Relaxed structures: KAuCl4

Superlattices of KAuCl4 and CsAuCl4 were built with (001) interfaces. Each has n planes of K and then n of Cs, and n was varied. Each stands free: its atoms and lattice relaxed, so the two kinds of layer share one in-plane lattice. The two pure crystals are given unstrained, in the same structure.

KAuCl4 (C2/c), relaxed in HSE06 (VASP):
{"group": "C2/c", "cell": {"a": 12.492, "b": 5.821, "c": 10.12, "beta": 103.09}, "sites": [["Au", "4c", 0.25, 0.25, 0], ["Cl", "8f", 0.0626, 0.2526, 0.9344], ["Cl", "8f", 0.2409, 0.0418, 0.6485], ["K", "4e", 0, 0.2436, 0.25]]}

CsKAu2Cl8 (C2), 1 + 1 superlattice, relaxed in PBEsol (VASP):
{"group": "C2", "cell": {"a": 12.392, "b": 5.821, "c": 10.049, "beta": 101.19}, "sites": [["Au", "4c", 0.2464, 0.2493, 0.7384], ["Cl", "4c", 0.0599, 0.2554, 0.6694], ["Cl", "4c", 0.0663, 0.7411, 0.1969], ["Cl", "4c", 0.2297, 0.9634, 0.8901], ["Cl", "4c", 0.2382, 0.0414, 0.4094], ["Cs", "2a", 0, 0.2381, 0], ["K", "2b", 0, 0.7607, 0.5]]}

CsKAu2Cl8 (C2), 1 + 1 superlattice, relaxed in r2SCAN (VASP):
{"group": "C2", "cell": {"a": 12.525, "b": 5.852, "c": 10.084, "beta": 101.08}, "sites": [["Au", "4c", 0.247, 0.2496, 0.7386], ["Cl", "4c", 0.0617, 0.257, 0.6684], ["Cl", "4c", 0.0668, 0.7385, 0.1971], ["Cl", "4c", 0.2293, 0.9588, 0.8874], ["Cl", "4c", 0.2365, 0.0468, 0.4059], ["Cs", "2a", 0, 0.2358, 0], ["K", "2b", 0, 0.7626, 0.5]]}

CsKAu2Cl8 (P-1), 2 + 2 superlattice, relaxed in PBEsol (VASP):
{"group": "P-1", "cell": {"a": 5.838, "b": 6.844, "c": 20.011, "alpha": 92.2, "beta": 98.35, "gamma": 115.21}, "sites": [["Au", "1c", 0, 0.5, 0], ["Au", "1f", 0.5, 0, 0.5], ["Au", "2i", 0.2586, 0.2481, 0.7629], ["Cl", "2i", 0.1129, 0.9091, 0.7976], ["Cl", "2i", 0.1194, 0.8604, 0.3127], ["Cl", "2i", 0.1629, 0.8444, 0.969], ["Cl", "2i", 0.2118, 0.403, 0.9269], ["Cl", "2i", 0.3161, 0.1129, 0.5774], ["Cl", "2i", 0.3422, 0.6615, 0.5352], ["Cl", "2i", 0.36, 0.6474, 0.1634], ["Cl", "2i", 0.4048, 0.5904, 0.7301], ["Cs", "2i", 0.1295, 0.3744, 0.3681], ["K", "2i", 0.359, 0.1261, 0.1186]]}

CsKAu2Cl8 (P-1), 2 + 2 superlattice, relaxed in r2SCAN (VASP):
{"group": "P-1", "cell": {"a": 5.874, "b": 6.907, "c": 20.099, "alpha": 80.52, "beta": 81.73, "gamma": 64.93}, "sites": [["Au", "1e", 0.5, 0.5, 0], ["Au", "1f", 0.5, 0, 0.5], ["Au", "2i", 0.012, 0.2466, 0.2373], ["Cl", "2i", 0.1856, 0.4127, 0.7302], ["Cl", "2i", 0.1885, 0.5957, 0.9277], ["Cl", "2i", 0.1954, 0.1123, 0.4246], ["Cl", "2i", 0.2052, 0.9103, 0.2021], ["Cl", "2i", 0.2604, 0.863, 0.6885], ["Cl", "2i", 0.2921, 0.3518, 0.1653], ["Cl", "2i", 0.3199, 0.8427, 0.0308], ["Cl", "2i", 0.3214, 0.3356, 0.5359], ["Cs", "2i", 0.2453, 0.6232, 0.368], ["K", "2i", 0.2314, 0.1255, 0.8812]]}

CsAuCl4 (C2/c), relaxed in HSE06 (VASP):
{"group": "C2/c", "cell": {"a": 12.982, "b": 6.292, "c": 10.507, "beta": 102.72}, "sites": [["Au", "4c", 0.25, 0.25, 0], ["Cl", "8f", 0.0705, 0.2662, 0.9313], ["Cl", "8f", 0.2318, 0.0174, 0.6411], ["Cs", "4e", 0, 0.2325, 0.25]]}

CsAuCl4 (C2/c), relaxed in PBEsol (VASP):
{"group": "C2/c", "cell": {"a": 12.626, "b": 6.142, "c": 10.07, "beta": 102.34}, "sites": [["Au", "4c", 0.25, 0.25, 0], ["Cl", "8f", 0.0661, 0.2644, 0.927], ["Cl", "8f", 0.2306, 0.0243, 0.647], ["Cs", "4e", 0, 0.2337, 0.25]]}

CsAuCl4 (C2/c), relaxed in r2SCAN (VASP):
{"group": "C2/c", "cell": {"a": 12.849, "b": 6.212, "c": 10.035, "beta": 103.08}, "sites": [["Au", "4c", 0.25, 0.25, 0], ["Cl", "8f", 0.0677, 0.2737, 0.9268], ["Cl", "8f", 0.2293, 0.0307, 0.6422], ["Cs", "4e", 0, 0.2247, 0.25]]}
